Relaxed structures: Si

Films of Si with (110) faces were cut to different thicknesses. Hydrogen caps every broken bond. The in-plane lattice was held at the bulk's, and all atoms relaxed.

The (110) surface of Si (C2/m), 6.5 Å film, hydrogen-capped, relaxed in PBEsol (GPAW):
24
Lattice="6.3329 -0.0001 0 -0.8125 7.1259 0 0 0 20.9509" pbc="T T F"
H 5.639 4.383 6.481
H 2.467 5.523 6.751
H 2.961 3.144 6.857
H 4.639 1.254 7.311
H 1.603 0.213 7.609
Si 2.267 4.276 7.571
Si -0.04 3.953 7.774
Si 5.427 1.874 8.439
Si 0.815 0.379 8.888
Si 5.491 5.388 9.425
Si 3.331 4.533 9.647
Si 4.026 2.349 10.28
Si 2.307 0.766 10.671
Si 2.19 5.708 11.303
Si 0.03 4.853 11.526
Si 5.518 2.736 12.063
Si 0.906 1.241 12.512
Si 5.56 6.288 13.177
H 4.73 2.901 13.342
Si 3.253 5.965 13.38
H 1.694 1.861 13.64
H 2.56 7.096 14.094
H 3.053 4.718 14.2
H -0.118 5.858 14.469

The (110) surface of Si (C2/m), 10.2 Å film, hydrogen-capped, relaxed in PBEsol (GPAW):
32
Lattice="6.3329 -0.0001 0 -0.8125 7.1259 0 0 0 24.6511" pbc="T T F"
H 5.62 4.378 6.484
H 2.465 5.505 6.715
H 2.943 3.123 6.846
H 4.658 1.239 7.324
Si 2.26 4.269 7.548
H 1.625 0.23 7.623
Si -0.047 3.957 7.773
Si 5.438 1.875 8.449
Si 0.832 0.385 8.901
Si 5.485 5.398 9.421
Si 3.319 4.545 9.626
Si 4.029 2.363 10.281
Si 2.301 0.785 10.707
Si 2.176 5.69 11.31
Si 0.011 4.891 11.533
Si 5.446 2.811 12.12
Si 0.887 1.342 12.531
Si 5.509 6.388 13.118
Si 3.345 5.589 13.341
Si 4.032 3.368 13.944
Si 2.304 1.79 14.37
Si 2.201 6.735 15.025
Si 0.036 5.881 15.23
Si 5.501 3.768 15.75
Si 0.895 2.279 16.202
Si 0.047 0.196 16.878
H 4.708 3.923 17.028
Si 3.261 7.01 17.103
H 1.675 2.914 17.327
H 3.39 1.03 17.805
H 3.056 5.774 17.936
H -0.099 6.901 18.167

The (110) surface of Si (C2/m), 13.9 Å film, hydrogen-capped, relaxed in PBEsol (GPAW):
40
Lattice="6.3329 -0.0001 0 -0.8125 7.1259 0 0 0 28.3514" pbc="T T F"
H 5.618 4.383 6.484
H 2.467 5.503 6.709
H 2.937 3.119 6.836
H 4.655 1.243 7.328
Si 2.26 4.266 7.541
H 1.627 0.236 7.626
Si -0.047 3.962 7.773
Si 5.438 1.88 8.45
Si 0.832 0.391 8.903
Si 5.483 5.403 9.42
Si 3.319 4.544 9.619
Si 4.034 2.367 10.287
Si 2.304 0.792 10.708
Si 2.172 5.692 11.296
Si 0.006 4.9 11.535
Si 5.452 2.817 12.128
Si 0.898 1.349 12.537
Si 5.501 6.401 13.115
Si 3.335 5.598 13.326
Si 4.038 3.38 13.953
Si 2.294 1.811 14.399
Si 2.185 6.719 15.026
Si 0.019 5.916 15.236
Si 5.435 3.842 15.814
Si 0.88 2.375 16.223
Si -0.007 0.292 16.816
Si 3.349 6.625 17.055
Si 4.029 4.4 17.643
Si 2.299 2.825 18.065
Si 3.013 0.648 18.733
Si 0.037 6.914 18.931
Si 5.5 4.8 19.448
Si 0.895 3.312 19.901
Si 0.047 1.23 20.578
H 4.705 4.956 20.725
Si 4.073 0.926 20.81
H 1.678 3.948 21.023
H 3.396 2.073 21.515
H 3.053 6.815 21.643
H 0.715 0.809 21.867
